Relaxed structures: Ti3C2Si

In Ti3C2Si, every Ti atom was replaced by Al, Ge, Mo or Ta. Each began in the structure of Ti3C2Si, and the atoms and the lattice relaxed within its symmetry.

Al3C2Si (P63/mmc), held on the lattice of Ti3C2Si, relaxed in PBEsol:
{"group": "P6_3/mmc", "cell": {"a": 3.042, "c": 17.582}, "sites": [["Al", "2a", 0, 0, 0], ["Al", "4f", "1/3", "2/3", 0.6257], ["C", "4f", "1/3", "2/3", 0.071], ["Si", "2b", 0, 0, 0.25]]}
